Relaxed structures: CsNaHgF6

Films of CsNaHgF6 with (11-20) faces were cut to different thicknesses. Each has the bulk's composition, and bare surfaces. The in-plane lattice was held at the bulk's, and all atoms relaxed.

The (11-20) surface of CsNaHgF6 (P312), 5.9 Å film, relaxed in PBEsol:
18
Lattice="6.2286 0 0 0 10.223 0 0 0 18.4165" pbc="T T F"
F 2.112 3.451 6.543
F 4.104 7.335 6.514
F 3.787 10.177 6.741
Cs 0.147 5.05 7.599
Hg 3.17 8.564 7.711
Na 2.576 1.768 7.787
F 2.265 7.034 8.629
F 2.076 9.839 8.763
F 1.38 3.009 9.191
F 4.849 8.12 9.225
F 4.152 4.727 9.653
F 3.963 1.922 9.788
Na 3.653 6.879 10.63
Hg 3.059 3.453 10.705
Cs 6.081 10.162 10.818
F 2.442 5.066 11.675
F 2.125 2.224 11.903
F 4.117 8.562 11.874

The (11-20) surface of CsNaHgF6 (P312), 8.9 Å film, relaxed in PBEsol:
27
Lattice="6.2286 0 0 0 10.223 0 0 0 21.3676" pbc="T T F"
F 4.245 7.155 6.626
F 4.657 9.949 6.894
F 5.313 3.242 7.055
Hg 3.399 8.607 7.61
Na 4.014 1.769 7.859
Cs 0.042 5.349 8.219
F 1.997 7.359 8.247
F 2.466 10.135 8.421
F 2.563 3.356 8.812
F 4.567 7.967 9.482
F 4.501 1.843 10.079
F 4.49 5.015 10.445
Hg 3.114 3.366 10.684
Na 3.114 6.829 10.684
Cs 0 9.878 10.684
F 1.739 5.015 10.923
F 1.727 1.843 11.288
F 1.662 7.967 11.886
F 3.665 3.356 12.556
F 3.763 10.135 12.947
Cs 6.186 5.349 13.149
F 4.231 7.359 13.121
Na 2.215 1.769 13.509
Hg 2.83 8.607 13.758
F 0.915 3.242 14.313
F 1.571 9.949 14.473
F 1.983 7.155 14.742

The (11-20) surface of CsNaHgF6 (P312), 11.8 Å film, relaxed in PBEsol:
36
Lattice="6.2286 0 0 0 10.223 0 0 0 24.3188" pbc="T T F"
F 4.651 7.25 6.552
F 4.932 10.033 6.901
F 5.508 3.287 7.161
Hg 3.779 8.614 7.617
Na 4.24 1.8 7.995
Cs 0.337 5.415 8.239
F 2.459 7.288 8.238
F 2.824 10.05 8.525
F 2.593 3.274 8.887
F 5.029 7.926 9.426
F 4.455 1.739 10.241
F 4.738 4.789 10.364
Na 3.669 6.747 10.687
Hg 3.144 3.371 10.755
F 1.977 5.212 10.898
Cs 6.148 9.9 11.206
F 1.602 2.1 11.543
F 2.538 8.547 11.688
F 3.691 3.435 12.631
F 4.626 7.212 12.776
Cs 0.081 4.789 13.113
F 4.252 0.1 13.42
Na 2.559 1.635 13.631
Hg 3.084 8.483 13.564
F 1.491 9.901 13.955
F 1.773 6.85 14.078
F 1.199 2.814 14.893
F 3.636 8.385 15.432
F 3.405 4.939 15.794
Cs 5.891 0.304 16.08
F 3.769 2.177 16.081
Na 1.988 6.912 16.323
Hg 2.449 3.502 16.702
F 0.721 8.398 17.157
F 1.297 4.922 17.417
F 1.578 2.138 17.767
